Relaxed structures: UO3

Films of UO3 with (100) faces were cut to different thicknesses. Each has the bulk's composition, and bare surfaces. The in-plane lattice was held at the bulk's, and all atoms relaxed.

UO3 (P212121), relaxed in HSE06:
{"group": "P2_12_12_1", "cell": {"a": 5.261, "b": 5.506, "c": 7.596}, "sites": [["O", "4a", 0.0328, 0.8709, 0.0891], ["O", "4a", 0.0762, 0.6401, 0.7479], ["O", "4a", 0.0856, 0.8751, 0.4228], ["U", "4a", 0.2158, 0.1171, 0.1749]]}

UO3 (P212121), relaxed in r2SCAN:
{"group": "P2_12_12_1", "cell": {"a": 5.242, "b": 5.486, "c": 7.507}, "sites": [["O", "4a", 0.0388, 0.8609, 0.0909], ["O", "4a", 0.0771, 0.6169, 0.7477], ["O", "4a", 0.0857, 0.8689, 0.426], ["U", "4a", 0.2167, 0.1204, 0.1837]]}

The (100) surface of UO3 (P212121), 5.2 Å film, relaxed in HSE06:
16
Lattice="5.5062 0 0 0 7.5923 0 0 0 17.8716" pbc="T T F"
O 0.901 6.984 6.135
O 1.651 2.665 6.893
O 5.166 4.698 7.04
U 0.036 6.609 7.613
O 4.747 1.03 8.004
U 0.446 2.98 8.116
O 1.905 0.407 8.536
O 1.667 5.086 8.742
O 4.42 6.303 9.13
O 4.658 3.389 9.336
U 3.2 0.816 9.755
O 1.994 2.766 9.867
U 2.789 4.78 10.259
O 2.413 6.69 10.831
O 4.404 1.131 10.978
O 3.654 4.405 11.737

The (100) surface of UO3 (P212121), 5.2 Å film, relaxed in PBEsol:
16
Lattice="5.471 0 0 0 7.4219 0 0 0 17.8716" pbc="T T F"
O 1.051 6.739 6.139
O 1.746 2.69 6.929
O 5.095 4.529 7.064
U 0.095 6.442 7.62
O 4.667 0.996 7.893
U 0.461 2.865 8.15
O 1.735 0.52 8.533
O 1.562 4.95 8.738
O 4.297 6.183 9.134
O 4.471 3.191 9.339
U 3.197 0.846 9.722
O 1.932 2.715 9.979
U 2.831 4.691 10.252
O 2.36 6.604 10.807
O 4.482 1.021 10.943
O 3.786 4.394 11.733

The (100) surface of UO3 (P212121), 5.2 Å film, relaxed in r2SCAN:
16
Lattice="5.4854 0 0 0 7.5077 0 0 0 17.8716" pbc="T T F"
O 1.021 6.85 6.133
O 1.754 2.7 6.947
O 5.129 4.595 7.026
U 0.058 6.518 7.592
O 4.69 1.007 7.902
U 0.456 2.911 8.135
O 1.776 0.49 8.56
O 1.572 5.02 8.766
O 4.315 6.242 9.105
O 4.519 3.264 9.312
U 3.199 0.843 9.737
O 1.947 2.747 9.969
U 2.8 4.743 10.28
O 2.387 6.666 10.845
O 4.497 1.054 10.925
O 3.764 4.411 11.739

The (100) surface of UO3 (P212121), 7.8 Å film, relaxed in HSE06:
24
Lattice="5.5062 0 0 0 7.5923 0 0 0 20.4698" pbc="T T F"
O 0.697 6.831 6.373
O 1.605 2.2 6.57
O 5.236 4.292 6.893
U 4.98 6.233 7.489
U 0.577 2.583 7.929
O 4.708 0.684 8.281
O 3.654 5.699 8.642
O 1.97 0.702 8.966
O 0.997 5.45 9.085
O 5.026 3.02 9.299
O 2.295 3.15 9.385
U 3.304 1.257 10.047
U 2.202 5.053 10.423
O 3.211 6.946 11.085
O 0.48 6.816 11.17
O 4.509 1.654 11.385
O 3.536 4.498 11.504
O 1.852 1.903 11.828
O 0.798 4.48 12.189
U 4.929 6.379 12.541
U 0.526 2.437 12.981
O 0.27 0.496 13.577
O 3.901 5.997 13.9
O 4.809 3.035 14.097

The (100) surface of UO3 (P212121), 7.8 Å film, relaxed in PBEsol:
24
Lattice="5.471 0 0 0 7.4219 0 0 0 20.4698" pbc="T T F"
O 0.65 6.582 6.335
O 1.593 2.385 6.547
O 4.892 4.112 7.05
U 4.913 6.087 7.561
U 0.643 2.599 8.032
O 4.673 0.751 8.224
O 1.001 5.079 8.849
O 1.908 0.734 8.886
O 3.603 5.723 8.885
O 2.539 3.094 9.325
O 5.189 2.81 9.63
U 3.34 1.2 10.024
U 2.131 4.911 10.446
O 0.282 6.521 10.84
O 2.932 6.805 11.145
O 4.47 1.368 11.621
O 1.868 2.012 11.585
O 3.563 4.445 11.584
O 0.798 4.462 12.246
U 4.828 6.31 12.438
U 0.558 2.376 12.909
O 0.579 0.402 13.42
O 3.878 6.096 13.923
O 4.821 2.871 14.135

The (100) surface of UO3 (P212121), 7.8 Å film, relaxed in r2SCAN:
24
Lattice="5.4854 0 0 0 7.5077 0 0 0 20.4698" pbc="T T F"
O 0.695 6.686 6.354
O 1.548 2.346 6.518
O 4.956 4.211 7.029
U 4.958 6.184 7.553
U 0.627 2.618 8.001
O 4.672 0.761 8.207
O 1.899 0.699 8.906
O 1.051 5.176 8.904
O 3.661 5.801 8.869
O 2.545 3.096 9.297
O 5.233 2.876 9.586
U 3.305 1.178 10.031
U 2.18 4.932 10.439
O 0.252 6.63 10.884
O 2.94 6.85 11.172
O 4.434 1.422 11.565
O 1.824 2.047 11.601
O 3.587 4.453 11.564
O 0.814 4.515 12.263
U 4.858 6.372 12.469
U 0.528 2.43 12.916
O 0.529 0.457 13.441
O 3.937 6.1 13.952
O 4.79 2.932 14.116

The (100) surface of UO3 (P212121), 10.4 Å film, relaxed in HSE06:
32
Lattice="5.5062 0 0 0 7.5923 0 0 0 23.068" pbc="T T F"
O 0.774 6.913 6.41
O 1.735 2.191 6.563
O 5.427 4.355 6.853
U 5.019 6.27 7.459
U 0.647 2.592 7.872
O 4.762 0.693 8.286
O 3.618 5.698 8.495
O 2.049 0.751 9.009
O 5.016 3.075 9.161
O 0.931 5.674 9.244
O 2.274 3.252 9.325
U 3.405 1.331 10.038
U 2.24 5.126 10.401
O 3.49 6.967 11.034
O 4.631 1.786 11.299
O 3.537 4.469 11.44
O 0.784 6.919 11.628
O 1.878 2.01 11.769
O 0.737 4.421 12.034
U 4.993 6.262 12.667
U 0.652 2.465 13.03
O 5.027 0.544 13.743
O 3.684 5.714 13.824
O 2.263 0.721 13.907
O 4.803 3.045 14.059
O 0.865 5.69 14.573
O 2.009 3.104 14.782
U 3.4 1.205 15.196
U 2.266 5.119 15.609
O 2.673 7.033 16.215
O 4.488 1.606 16.505
O 3.527 4.476 16.658

The (100) surface of UO3 (P212121), 10.4 Å film, relaxed in PBEsol:
32
Lattice="5.471 0 0 0 7.4219 0 0 0 23.068" pbc="T T F"
O 0.766 6.767 6.412
O 1.823 2.194 6.532
O 5.303 4.192 6.877
U 4.934 6.113 7.465
U 0.716 2.49 7.895
O 4.702 0.689 8.281
O 3.488 5.59 8.561
O 1.985 0.783 8.993
O 0.819 5.531 9.178
O 5.037 2.958 9.268
O 2.339 3.222 9.286
U 3.427 1.386 10.047
U 2.192 5.088 10.409
O 3.48 6.84 11.052
O 4.678 1.742 11.428
O 3.548 4.408 11.489
O 1.943 1.969 11.64
O 0.812 6.725 11.579
O 0.745 4.293 12.016
U 4.928 6.045 12.66
U 0.692 2.324 13.021
O 5.074 0.489 13.782
O 2.302 0.753 13.8
O 3.555 5.602 13.89
O 4.721 2.928 14.075
O 0.753 5.543 14.507
O 1.966 3.022 14.787
U 3.451 1.221 15.173
U 2.199 5.02 15.603
O 2.568 6.941 16.191
O 4.559 1.517 16.536
O 3.501 4.366 16.656

The (100) surface of UO3 (P212121), 10.4 Å film, relaxed in r2SCAN:
32
Lattice="5.4854 0 0 0 7.5077 0 0 0 23.068" pbc="T T F"
O 0.784 6.869 6.42
O 1.833 2.198 6.537
O 5.38 4.273 6.831
U 4.965 6.189 7.442
U 0.692 2.523 7.855
O 4.702 0.68 8.265
O 3.509 5.632 8.486
O 1.985 0.767 9.015
O 5.015 3.009 9.182
O 0.831 5.602 9.223
O 2.297 3.241 9.29
U 3.412 1.376 10.04
U 2.217 5.126 10.392
O 3.501 6.908 11.027
O 4.682 1.76 11.361
O 3.565 4.438 11.434
O 0.822 6.823 11.634
O 1.939 1.994 11.707
O 0.758 4.353 12.041
U 4.959 6.136 12.676
U 0.669 2.378 13.028
O 5.039 0.513 13.778
O 3.573 5.659 13.845
O 2.273 0.745 13.886
O 4.728 2.987 14.053
O 0.767 5.629 14.582
O 1.959 3.074 14.803
U 3.434 1.231 15.213
U 2.222 5.072 15.626
O 2.637 6.989 16.237
O 4.576 1.556 16.531
O 3.527 4.393 16.648

The (100) surface of UO3 (P212121), 13.0 Å film, relaxed in HSE06:
40
Lattice="5.5062 0 0 0 7.5923 0 0 0 25.6662" pbc="T T F"
O 0.704 6.896 6.389
O 1.704 2.164 6.578
O 5.383 4.331 6.814
U 4.952 6.24 7.433
U 0.573 2.567 7.85
O 4.702 0.659 8.271
O 3.546 5.663 8.462
O 1.992 0.718 9.017
O 4.89 3.062 9.088
O 0.846 5.657 9.225
O 2.156 3.213 9.348
U 3.359 1.304 10.022
U 2.16 5.102 10.381
O 3.418 6.946 11.03
O 4.639 1.75 11.228
O 3.471 4.443 11.405
O 0.704 6.887 11.647
O 1.917 1.881 11.882
O 0.679 4.343 11.945
U 4.885 6.238 12.65
U 0.622 2.442 13.016
O 4.827 0.547 13.721
O 3.589 5.677 13.784
O 4.802 3.091 14.019
O 2.036 0.647 14.261
O 0.867 5.546 14.439
O 2.088 3.15 14.636
U 3.346 1.306 15.285
U 2.147 5.101 15.645
O 3.351 7.009 16.318
O 4.66 1.861 16.442
O 3.514 4.514 16.649
O 0.616 6.858 16.578
O 1.96 1.867 17.205
O 0.804 4.455 17.395
U 4.934 6.363 17.816
U 0.555 2.443 18.233
O 0.123 0.535 18.852
O 3.803 5.96 19.088
O 4.802 3.1 19.277

The (100) surface of UO3 (P212121), 13.0 Å film, relaxed in PBEsol:
40
Lattice="5.471 0 0 0 7.4219 0 0 0 25.6662" pbc="T T F"
O 0.674 6.775 6.414
O 1.812 2.158 6.593
O 5.286 4.167 6.839
U 4.853 6.075 7.452
U 0.624 2.451 7.889
O 4.621 0.638 8.301
O 3.393 5.521 8.516
O 1.906 0.745 9.045
O 4.861 2.956 9.173
O 0.711 5.527 9.179
O 2.167 3.174 9.354
U 3.368 1.361 10.057
U 2.101 5.07 10.394
O 3.43 6.821 11.041
O 4.727 1.7 11.335
O 3.475 4.376 11.444
O 0.766 6.693 11.626
O 2.026 1.839 11.843
O 0.668 4.205 11.906
U 4.829 6.016 12.639
U 0.642 2.305 13.027
O 4.803 0.494 13.76
O 3.445 5.55 13.824
O 4.705 2.982 14.04
O 1.996 0.665 14.222
O 0.744 5.411 14.332
O 2.041 3.11 14.625
U 3.37 1.359 15.272
U 2.103 5.072 15.609
O 3.304 6.885 16.313
O 4.76 1.816 16.487
O 0.61 6.667 16.493
O 3.565 4.456 16.621
O 2.078 1.81 17.151
O 0.85 4.349 17.365
U 4.847 6.162 17.777
U 0.618 2.364 18.214
O 0.185 0.456 18.827
O 3.659 5.869 19.073
O 4.797 3.064 19.253

The (100) surface of UO3 (P212121), 13.0 Å film, relaxed in r2SCAN:
40
Lattice="5.4854 0 0 0 7.5077 0 0 0 25.6662" pbc="T T F"
O 0.696 6.872 6.407
O 1.819 2.17 6.587
O 5.36 4.252 6.787
U 4.888 6.156 7.42
U 0.604 2.493 7.839
O 4.63 0.634 8.27
O 3.422 5.575 8.437
O 1.917 0.73 9.051
O 4.843 3.007 9.076
O 0.73 5.595 9.211
O 2.133 3.197 9.344
U 3.359 1.351 10.037
U 2.128 5.106 10.37
O 3.448 6.888 11.012
O 4.73 1.721 11.255
O 3.493 4.408 11.386
O 0.769 6.786 11.669
O 2.021 1.86 11.886
O 0.69 4.264 11.928
U 4.856 6.107 12.648
U 0.629 2.353 13.018
O 4.796 0.51 13.738
O 3.464 5.614 13.78
O 4.717 3.032 13.997
O 1.992 0.654 14.28
O 0.755 5.475 14.411
O 2.038 3.134 14.654
U 3.358 1.353 15.297
U 2.126 5.105 15.629
O 3.353 6.951 16.322
O 4.756 1.841 16.455
O 3.568 4.484 16.615
O 0.642 6.761 16.59
O 2.064 1.821 17.229
O 0.855 4.388 17.396
U 4.882 6.247 17.827
U 0.598 2.402 18.246
O 0.125 0.498 18.879
O 3.666 5.923 19.079
O 4.789 3.118 19.259
